Relaxed structures: Ag6ZnSn

Hydrostatic pressure was applied to Ag6ZnSn. The atoms and the lattice relaxed at each pressure.

Ag6ZnSn (Pmm2), relaxed in r2SCAN (VASP):
{"group": "Pmm2", "cell": {"a": 4.72, "b": 5.926, "c": 5.056}, "sites": [["Ag", "1b", 0, 0.5, 0.3416], ["Ag", "1c", 0.5, 0, 0.6713], ["Ag", "2g", 0, 0.2595, 0.8297], ["Ag", "2h", 0.5, 0.2588, 0.1642], ["Sn", "1a", 0, 0, 0.3265], ["Zn", "1d", 0.5, 0.5, 0.6728]]}

Ag6ZnSn (Pmm2), at 2.5 GPa, relaxed in r2SCAN (VASP):
{"group": "Pmm2", "cell": {"a": 4.688, "b": 5.866, "c": 5.019}, "sites": [["Ag", "1b", 0, 0.5, 0.3419], ["Ag", "1c", 0.5, 0, 0.6709], ["Ag", "2g", 0, 0.2589, 0.8303], ["Ag", "2h", 0.5, 0.2583, 0.1641], ["Sn", "1a", 0, 0, 0.3273], ["Zn", "1d", 0.5, 0.5, 0.6712]]}

Ag6ZnSn (Pmm2), at 2.5 GPa, relaxed in PBEsol (VASP):
{"group": "Pmm2", "cell": {"a": 4.643, "b": 5.778, "c": 4.977}, "sites": [["Ag", "1b", 0, 0.5, 0.3416], ["Ag", "1c", 0.5, 0, 0.6707], ["Ag", "2g", 0, 0.2582, 0.8313], ["Ag", "2h", 0.5, 0.2573, 0.1633], ["Sn", "1a", 0, 0, 0.3294], ["Zn", "1d", 0.5, 0.5, 0.6692]]}

Ag6ZnSn (Pmm2), at 5 GPa, relaxed in r2SCAN (VASP):
{"group": "Pmm2", "cell": {"a": 4.658, "b": 5.816, "c": 4.986}, "sites": [["Ag", "1b", 0, 0.5, 0.3419], ["Ag", "1c", 0.5, 0, 0.6706], ["Ag", "2g", 0, 0.2585, 0.8305], ["Ag", "2h", 0.5, 0.258, 0.1641], ["Sn", "1a", 0, 0, 0.3279], ["Zn", "1d", 0.5, 0.5, 0.6702]]}

Ag6ZnSn (Pmm2), at 5 GPa, relaxed in PBEsol (VASP):
{"group": "Pmm2", "cell": {"a": 4.616, "b": 5.734, "c": 4.946}, "sites": [["Ag", "1b", 0, 0.5, 0.3417], ["Ag", "1c", 0.5, 0, 0.6703], ["Ag", "2g", 0, 0.2578, 0.8314], ["Ag", "2h", 0.5, 0.2571, 0.1633], ["Sn", "1a", 0, 0, 0.3295], ["Zn", "1d", 0.5, 0.5, 0.669]]}

Ag6ZnSn (Pmm2), at 10 GPa, relaxed in r2SCAN (VASP):
{"group": "Pmm2", "cell": {"a": 4.607, "b": 5.733, "c": 4.929}, "sites": [["Ag", "1b", 0, 0.5, 0.3418], ["Ag", "1c", 0.5, 0, 0.6699], ["Ag", "2g", 0, 0.2578, 0.8305], ["Ag", "2h", 0.5, 0.2575, 0.1642], ["Sn", "1a", 0, 0, 0.328], ["Zn", "1d", 0.5, 0.5, 0.6708]]}

Ag6ZnSn (Pmm2), at 10 GPa, relaxed in PBEsol (VASP):
{"group": "Pmm2", "cell": {"a": 4.568, "b": 5.662, "c": 4.893}, "sites": [["Ag", "1b", 0, 0.5, 0.3418], ["Ag", "1c", 0.5, 0, 0.6695], ["Ag", "2g", 0, 0.2573, 0.8315], ["Ag", "2h", 0.5, 0.2568, 0.1634], ["Sn", "1a", 0, 0, 0.3296], ["Zn", "1d", 0.5, 0.5, 0.6691]]}
